Relaxed structures: K2AgAuTe2

In K2AgAuTe2, every K atom was replaced by Na, Rb or Cs. Each began in the structure of K2AgAuTe2, and the atoms and the lattice relaxed within its symmetry.

K2AgAuTe2 (P-6m2), relaxed in N12 (VASP):
{"group": "P-6m2", "cell": {"a": 4.722, "c": 9.871}, "sites": [["Ag", "1a", 0, 0, 0], ["Au", "1d", "1/3", "2/3", 0.5], ["K", "2i", "2/3", "1/3", 0.2496], ["Te", "1b", 0, 0, 0.5], ["Te", "1c", "1/3", "2/3", 0]]}

K2AgAuTe2 (P-6m2), relaxed in LAK (VASP):
{"group": "P-6m2", "cell": {"a": 4.841, "c": 9.775}, "sites": [["Ag", "1a", 0, 0, 0], ["Au", "1d", "1/3", "2/3", 0.5], ["K", "2i", "2/3", "1/3", 0.25], ["Te", "1b", 0, 0, 0.5], ["Te", "1c", "1/3", "2/3", 0]]}

K2AgAuTe2 (P-6m2), relaxed in optB88-vdW (CP2K):
{"group": "P-6m2", "cell": {"a": 4.833, "c": 9.482}, "sites": [["Ag", "1a", 0, 0, 0], ["Au", "1d", "1/3", "2/3", 0.5], ["K", "2i", "2/3", "1/3", 0.2502], ["Te", "1b", 0, 0, 0.5], ["Te", "1c", "1/3", "2/3", 0]]}

Na2AgAuTe2 (P-6m2), relaxed in N12 (VASP):
{"group": "P-6m2", "cell": {"a": 4.676, "c": 8.357}, "sites": [["Ag", "1a", 0, 0, 0], ["Au", "1d", "1/3", "2/3", 0.5], ["Na", "2i", "2/3", "1/3", 0.249], ["Te", "1b", 0, 0, 0.5], ["Te", "1c", "1/3", "2/3", 0]]}

Na2AgAuTe2 (P-6m2), relaxed in LAK (VASP):
{"group": "P-6m2", "cell": {"a": 4.781, "c": 8.617}, "sites": [["Ag", "1a", 0, 0, 0], ["Au", "1d", "1/3", "2/3", 0.5], ["Na", "2i", "2/3", "1/3", 0.2466], ["Te", "1b", 0, 0, 0.5], ["Te", "1c", "1/3", "2/3", 0]]}

Na2AgAuTe2 (P-6m2), relaxed in optB88-vdW (CP2K):
{"group": "P-6m2", "cell": {"a": 4.789, "c": 8.287}, "sites": [["Ag", "1a", 0, 0, 0], ["Au", "1d", "1/3", "2/3", 0.5], ["Na", "2i", "2/3", "1/3", 0.2482], ["Te", "1b", 0, 0, 0.5], ["Te", "1c", "1/3", "2/3", 0]]}

Rb2AgAuTe2 (P-6m2), relaxed in N12 (VASP):
{"group": "P-6m2", "cell": {"a": 4.746, "c": 10.519}, "sites": [["Ag", "1a", 0, 0, 0], ["Au", "1d", "1/3", "2/3", 0.5], ["Rb", "2i", "2/3", "1/3", 0.2498], ["Te", "1b", 0, 0, 0.5], ["Te", "1c", "1/3", "2/3", 0]]}

Rb2AgAuTe2 (P-6m2), relaxed in LAK (VASP):
{"group": "P-6m2", "cell": {"a": 4.872, "c": 10.445}, "sites": [["Ag", "1a", 0, 0, 0], ["Au", "1d", "1/3", "2/3", 0.5], ["Rb", "2i", "2/3", "1/3", 0.2502], ["Te", "1b", 0, 0, 0.5], ["Te", "1c", "1/3", "2/3", 0]]}

Rb2AgAuTe2 (P-6m2), relaxed in optB88-vdW (CP2K):
{"group": "P-6m2", "cell": {"a": 4.858, "c": 10.197}, "sites": [["Ag", "1a", 0, 0, 0], ["Au", "1d", "1/3", "2/3", 0.5], ["Rb", "2i", "2/3", "1/3", 0.2501], ["Te", "1b", 0, 0, 0.5], ["Te", "1c", "1/3", "2/3", 0]]}

Cs2AgAuTe2 (P-6m2), relaxed in LAK (VASP):
{"group": "P-6m2", "cell": {"a": 4.907, "c": 11.313}, "sites": [["Ag", "1a", 0, 0, 0], ["Au", "1d", "1/3", "2/3", 0.5], ["Cs", "2i", "2/3", "1/3", 0.2503], ["Te", "1b", 0, 0, 0.5], ["Te", "1c", "1/3", "2/3", 0]]}

Cs2AgAuTe2 (P-6m2), relaxed in HSE06 (our DFT code):
{"group": "P-6m2", "cell": {"a": 4.799, "c": 11.324}, "sites": [["Ag", "1a", 0, 0, 0], ["Au", "1d", "1/3", "2/3", 0.5], ["Cs", "2i", "2/3", "1/3", 0.2503], ["Te", "1b", 0, 0, 0.5], ["Te", "1c", "1/3", "2/3", 0]]}

Cs2AgAuTe2 (P-6m2), relaxed in optB88-vdW (CP2K):
{"group": "P-6m2", "cell": {"a": 4.885, "c": 11.077}, "sites": [["Ag", "1a", 0, 0, 0], ["Au", "1d", "1/3", "2/3", 0.5], ["Cs", "2i", "2/3", "1/3", 0.2502], ["Te", "1b", 0, 0, 0.5], ["Te", "1c", "1/3", "2/3", 0]]}

Rb2AgAuTe2 (P-6m2), held on the lattice of K2AgAuTe2, relaxed in r2SCAN (our DFT code):
{"group": "P-6m2", "cell": {"a": 4.748, "c": 9.709}, "sites": [["Ag", "1a", 0, 0, 0], ["Au", "1d", "1/3", "2/3", 0.5], ["Rb", "2i", "2/3", "1/3", 0.25], ["Te", "1b", 0, 0, 0.5], ["Te", "1c", "1/3", "2/3", 0]]}

Rb2AgAuTe2 (P-6m2), held on the lattice of K2AgAuTe2, relaxed in PBEsol (our DFT code):
{"group": "P-6m2", "cell": {"a": 4.69, "c": 9.693}, "sites": [["Ag", "1a", 0, 0, 0], ["Au", "1d", "1/3", "2/3", 0.5], ["Rb", "2i", "2/3", "1/3", 0.2499], ["Te", "1b", 0, 0, 0.5], ["Te", "1c", "1/3", "2/3", 0]]}

Rb2AgAuTe2 (P-6m2), held on the lattice of K2AgAuTe2, relaxed in N12 (VASP):
{"group": "P-6m2", "cell": {"a": 4.722, "c": 9.872}, "sites": [["Ag", "1a", 0, 0, 0], ["Au", "1d", "1/3", "2/3", 0.5], ["Rb", "2i", "2/3", "1/3", 0.2499], ["Te", "1b", 0, 0, 0.5], ["Te", "1c", "1/3", "2/3", 0]]}

Rb2AgAuTe2 (P-6m2), held on the lattice of K2AgAuTe2, relaxed in LAK (VASP):
{"group": "P-6m2", "cell": {"a": 4.841, "c": 9.774}, "sites": [["Ag", "1a", 0, 0, 0], ["Au", "1d", "1/3", "2/3", 0.5], ["Rb", "2i", "2/3", "1/3", 0.2499], ["Te", "1b", 0, 0, 0.5], ["Te", "1c", "1/3", "2/3", 0]]}

Rb2AgAuTe2 (P-6m2), held on the lattice of K2AgAuTe2, relaxed in HSE06 (our DFT code):
{"group": "P-6m2", "cell": {"a": 4.751, "c": 9.895}, "sites": [["Ag", "1a", 0, 0, 0], ["Au", "1d", "1/3", "2/3", 0.5], ["Rb", "2i", "2/3", "1/3", 0.25], ["Te", "1b", 0, 0, 0.5], ["Te", "1c", "1/3", "2/3", 0]]}

Rb2AgAuTe2 (P-6m2), held on the lattice of K2AgAuTe2, relaxed in optB88-vdW (CP2K):
{"group": "P-6m2", "cell": {"a": 4.833, "c": 9.481}, "sites": [["Ag", "1a", 0, 0, 0], ["Au", "1d", "1/3", "2/3", 0.5], ["Rb", "2i", "2/3", "1/3", 0.2501], ["Te", "1b", 0, 0, 0.5], ["Te", "1c", "1/3", "2/3", 0]]}
